Relaxed structures: Fe2Zr3Si4

Films of Fe2Zr3Si4 with (010) faces were cut to different thicknesses. Each has the bulk's composition, and bare surfaces. Indices refer to the conventional cell of the ordered crystal (C2/m). The in-plane lattice was held at the bulk's, and all atoms relaxed.

The (010) surface of Fe2Zr3Si4 (C2/m), 3.9 Å film, relaxed in r2SCAN:
18
Lattice="7.5285 0.0181 0 -3.1511 9.3558 0 0 0 14.9487" pbc="T T F"
Zr 4.565 1.965 6.233
Zr -0.188 7.409 6.233
Si -0.34 2.71 6.349
Si 4.717 6.664 6.349
Fe 1.947 2.624 6.615
Fe 2.43 6.75 6.615
Si 3.4 4.409 6.954
Si 0.977 4.965 6.954
Zr 0 0 7.092
Zr -1.576 4.678 7.856
Si 2.553 0.287 7.994
Si 1.825 9.087 7.994
Fe 4.006 2.072 8.334
Fe 0.372 7.302 8.334
Si 6.293 1.986 8.6
Si -1.915 7.388 8.6
Zr 1.388 2.731 8.716
Zr 2.989 6.643 8.716

The (010) surface of Fe2Zr3Si4 (C2/m), 3.9 Å film, relaxed in PBEsol:
18
Lattice="7.4939 -0.0009 0 -3.1601 9.2883 0 0 0 14.9487" pbc="T T F"
Zr 4.566 1.826 6.267
Si -0.324 2.691 6.344
Si 4.658 6.597 6.344
Zr -0.232 7.461 6.267
Fe 1.93 2.402 6.604
Fe 2.403 6.885 6.604
Si 3.344 4.229 7
Si 0.989 5.059 7
Zr 0 0 7.173
Zr -1.58 4.644 7.776
Si 2.569 0.414 7.948
Si 1.764 8.873 7.948
Fe 3.983 2.241 8.345
Fe 0.35 7.046 8.345
Si 6.238 1.953 8.605
Si -1.904 7.335 8.605
Zr 1.348 2.817 8.681
Zr 2.986 6.47 8.681

The (010) surface of Fe2Zr3Si4 (C2/m), 5.8 Å film, spin-polarized, relaxed in r2SCAN:
27
Lattice="7.5285 0.0181 0 -3.1511 9.3558 0 0 0 16.8974" pbc="T T F"
Si 3.224 3.885 6.34
Si 1.154 5.489 6.34
Fe 2.021 1.757 6.393
Si -0.29 2.135 6.413
Si 4.667 7.239 6.413
Fe 2.356 7.617 6.393
Zr 4.693 1.328 6.548
Zr -0.316 8.045 6.548
Zr -1.576 4.678 6.75
Zr 0 0 8.449
Si 2.722 0.803 8.449
Si 6.124 2.606 8.449
Fe 3.848 2.981 8.449
Zr 1.174 3.474 8.449
Zr 3.204 5.9 8.449
Fe 0.53 6.393 8.449
Si -1.747 6.768 8.449
Si 1.655 8.571 8.449
Zr -1.576 4.678 10.147
Zr 4.693 1.328 10.349
Zr -0.316 8.045 10.349
Fe 2.021 1.757 10.504
Si -0.29 2.135 10.484
Si 4.667 7.239 10.484
Fe 2.356 7.617 10.504
Si 3.224 3.885 10.557
Si 1.154 5.489 10.557

The (010) surface of Fe2Zr3Si4 (C2/m), 5.8 Å film, spin-polarized, relaxed in PBEsol:
27
Lattice="7.4939 -0.0009 0 -3.1601 9.2883 0 0 0 16.8974" pbc="T T F"
Si -0.142 2.125 6.402
Si 3.22 3.781 6.436
Si 1.114 5.506 6.436
Si 4.476 7.162 6.402
Fe 2.137 1.726 6.496
Fe 2.197 7.561 6.496
Zr 4.753 1.255 6.582
Zr -0.419 8.032 6.582
Zr -1.58 4.644 6.786
Zr 0 0 8.449
Si 2.698 0.834 8.449
Si 6.166 2.569 8.449
Fe 3.909 2.872 8.449
Zr 1.215 3.456 8.449
Zr 3.119 5.832 8.449
Fe 0.424 6.416 8.449
Si -1.832 6.718 8.449
Si 1.636 8.453 8.449
Zr -1.58 4.644 10.111
Zr 4.753 1.255 10.315
Zr -0.419 8.032 10.315
Fe 2.137 1.726 10.402
Fe 2.197 7.561 10.402
Si -0.142 2.125 10.495
Si 3.22 3.781 10.461
Si 1.114 5.506 10.461
Si 4.476 7.162 10.495

The (010) surface of Fe2Zr3Si4 (C2/m), 7.8 Å film, spin-polarized, relaxed in r2SCAN:
36
Lattice="7.5285 0.0181 0 -3.1511 9.3558 0 0 0 18.8462" pbc="T T F"
Si 3.225 3.865 6.327
Si 1.153 5.509 6.327
Fe 2.019 1.757 6.356
Si -0.286 2.166 6.429
Si 4.663 7.208 6.429
Fe 2.358 7.617 6.356
Zr 4.712 1.32 6.547
Zr -0.335 8.054 6.547
Zr -1.576 4.678 6.764
Zr 0 0 8.351
Si 2.745 0.838 8.402
Fe 3.842 2.996 8.416
Zr 1.171 3.481 8.42
Zr 3.206 5.893 8.42
Fe 0.536 6.378 8.416
Si 1.633 8.536 8.402
Si 6.091 2.655 8.482
Si -1.714 6.719 8.482
Zr 4.782 1.215 10.426
Fe 2.111 1.7 10.431
Si -0.138 2.041 10.364
Si 3.208 3.858 10.444
Si 1.169 5.516 10.444
Si 4.516 7.333 10.364
Fe 2.266 7.673 10.431
Zr -0.404 8.159 10.426
Zr -1.576 4.678 10.495
Zr 0 0 12.083
Zr 1.241 3.376 12.3
Zr 3.136 5.998 12.3
Si 6.239 2.53 12.417
Si -1.861 6.844 12.417
Si 2.728 0.831 12.519
Fe 3.934 2.939 12.49
Fe 0.444 6.435 12.49
Si 1.649 8.543 12.519

The (010) surface of Fe2Zr3Si4 (C2/m), 7.8 Å film, spin-polarized, relaxed in PBEsol:
36
Lattice="7.4939 -0.0009 0 -3.1601 9.2883 0 0 0 18.8462" pbc="T T F"
Si -0.214 2.138 6.439
Si 3.186 3.797 6.404
Si 1.148 5.491 6.404
Si 4.548 7.15 6.439
Fe 2.067 1.729 6.466
Fe 2.266 7.558 6.466
Zr 4.707 1.29 6.58
Zr -0.373 7.998 6.58
Zr -1.58 4.644 6.789
Zr 0 0 8.412
Si 2.699 0.834 8.425
Fe 3.802 2.895 8.445
Zr 1.151 3.466 8.44
Zr 3.182 5.822 8.44
Fe 0.532 6.393 8.445
Si 1.635 8.454 8.425
Si 6.049 2.629 8.485
Si -1.715 6.658 8.485
Zr 4.762 1.178 10.407
Fe 2.112 1.748 10.401
Si -0.135 2.014 10.362
Si 3.215 3.809 10.421
Zr -1.58 4.644 10.434
Si 1.119 5.478 10.421
Si 4.469 7.273 10.362
Fe 2.221 7.539 10.401
Zr -0.429 8.11 10.407
Zr 0 0 12.058
Zr 1.207 3.353 12.266
Zr 3.127 5.934 12.266
Si 2.728 0.847 12.443
Si 6.128 2.505 12.407
Fe 3.846 2.914 12.38
Fe 0.487 6.373 12.38
Si -1.795 6.782 12.407
Si 1.606 8.441 12.443
